Crystal record: Ce3MnSn (Pm-3m)

This crystal was derived from La3CoSn (Pm-3m) by replacing La by Ce, then replacing Co by Mn.

Method
The geometry is from PBEsol (VASP, 500 eV cutoff) under symmetry constraints. Single-point runs followed with v2-sregTM (VASP). Values from the machine-learned potential SevenNet-l3i5 follow a separate relaxation.

Computing times, on virtual CPUs of a shared AMD EPYC server
Method | k-points | One run
PBEsol (VASP) | 8×8×8 | not given
v2-sregTM (VASP) | 8×8×8 | not given
r2SCAN (our DFT code) | 8×8×8 | 90 s on 1 CPU
SevenNet-l3i5 | n/a | under 1 s on 1 CPU
One run is the wall time to compute the 5-atom cell from scratch, at fixed geometry with those k-points, plus any analysis of its bands, orbitals and charges, which differs between methods.

A machine-learned potential finds that this structure, once disturbed, distorts and gains at least 19 meV per atom. The formation energy's elemental references include antiferromagnetic fcc Mn. v2-sregTM is a simplified and regularised form of Tao and Mo's meta-GGA. The density of states is a broadened average over interpolated bands, and can be 20% or more from the value at the Fermi level itself. The spins were started parallel, and another order may lie lower.

Structure
The crystal is cubic (Pm-3m). Its primitive cell in extended XYZ format, in Å:
5
Lattice="-3.5101 2.0266 2.866 0 -4.0532 2.866 3.5101 2.0266 2.866" pbc="T T T"
Mn 0 0 4.299
Sn 0 0 0
Ce 1.755 -1.013 2.866
Ce 0 2.027 2.866
Ce -1.755 -1.013 2.866

Properties
Property | Method and value
Formation energy (eV/atom) | PBEsol gives −0.298, SevenNet-l3i5 gives −0.138
Spin moment per atom (μB) | PBEsol gives 0.10, v2-sregTM gives 0.20
Volume per atom (Å³) | PBEsol gives 24.47, SevenNet-l3i5 gives 27.41
Bulk modulus (GPa) | SevenNet-l3i5 gives 73
Density of states at E_F (states/eV per atom) | PBEsol gives 3.44, v2-sregTM gives 2.67
Shear modulus (GPa) | SevenNet-l3i5 gives 10

It has no band gap in PBEsol, and the states at the Fermi level are mainly Ce f. LDA in our DFT code disagrees on the shear modulus, giving 35 GPa. r2SCAN in the program GPAW has no result, as it didn't converge within the allowed steps. The hybrid HSE06 in our DFT code has no result, as its electronic state failed the program's own checks.

Stability
At 0 K, PBEsol finds it unstable, with imaginary vibration at the zone centre (down to 88i cm⁻¹).